CaRuFeGe2 (I-4m2)

CaRuFeGe2 was built from CaIrFeGe2 (I-4m2) by replacing Ir by Ru.

Method
The geometry is from PBEsol (VASP, 500 eV cutoff) under symmetry constraints. Values from the machine-learned potential PET-OMat-S and MS-B86bl (VASP) follow a separate relaxation.

Computing times, on virtual CPUs of a shared Intel Xeon server
Method | k-points | One run
PBEsol (VASP) | 10×10×10 | not given
MS-B86bl (VASP) | 10×10×10 | not given
r2SCAN (VASP) | 10×10×10 | not given
PET-OMat-S | n/a | under 1 s on 1 CPU
PBEsol+DMFT (w2dynamics) | 12×12×12 | 8.3 min on 8 CPUs
One run is the wall time to compute the 5-atom cell from scratch, at fixed geometry with those k-points, plus any analysis of its bands, orbitals and charges, which differs between methods. DMFT's k-points and times are for primitive cells, which can have fewer atoms, and one run covers its bands and all the iterations of its loop.

The anisotropy is the energy with the spins across an axis, as a mean over such directions, less that with them along it. Here that axis is the crystal's main axis of symmetry. It is the spin-orbit part alone, with no dipolar or shape energy, for a perfectly ordered crystal at 0 K, from the magnetic force theorem on a finer k-mesh than the one listed (in the first method, 17×17×17). In tests on 17 metals, PBEsol gave the measured sign for 16, but came within a factor of two for only 10. MS-B86bl is a meta-GGA “made simple”, meant for molecules on metals. Bulk CaRuFeGe2 was computed with parallel spins. At its relaxed geometry under PBEsol, the lower of two antiparallel starts ends within 15 meV per magnetic atom, so the true order is left open.

Properties
Method | Formation energy (eV/atom) | Spin moment per atom (μB) | Volume per atom (Å³) | Magnetocrystalline anisotropy (positive for an easy axis), in meV/atom
PBEsol | −0.427 | 0.35 | 16.93 | 0.001
PET-OMat-S | −0.392 | n/a | 17.69 | n/a
MS-B86bl | −0.425 | 0.47 | 17.49 | n/a

It has no band gap in PBEsol, and the states at the Fermi level are mainly Fe d and Ru d. Dynamical mean-field theory (PBEsol+DMFT in w2dynamics; U = 6.6 eV and J = 0.82 eV on Fe d; U = 4.7 eV and J = 0.62 eV on Ru d) describes the paramagnet at 600 K. Such results depend on U and J. The paramagnet is a metal whose quasiparticles are damped, so its mass enhancement is rough. It has a mass enhancement of 2.6 and unscreened d moments of up to 1.4 μB.

Stability
At 0 K, PET-OMat-S finds no imaginary vibration in a supercell of 40 atoms.

Structure
data_CaRuFeGe2
_symmetry_space_group_name_H-M 'I-4m2'
_symmetry_Int_Tables_number 119
_cell_length_a 4.011
_cell_length_b 4.011
_cell_length_c 10.523
_cell_angle_alpha 90
_cell_angle_beta 90
_cell_angle_gamma 90
loop_
_atom_site_label
_atom_site_fract_x
_atom_site_fract_y
_atom_site_fract_z
Ca1 0 0 0
Fe1 0.5 0 0.25
Ge1 0 0 0.3757
Ru1 0 0.5 0.25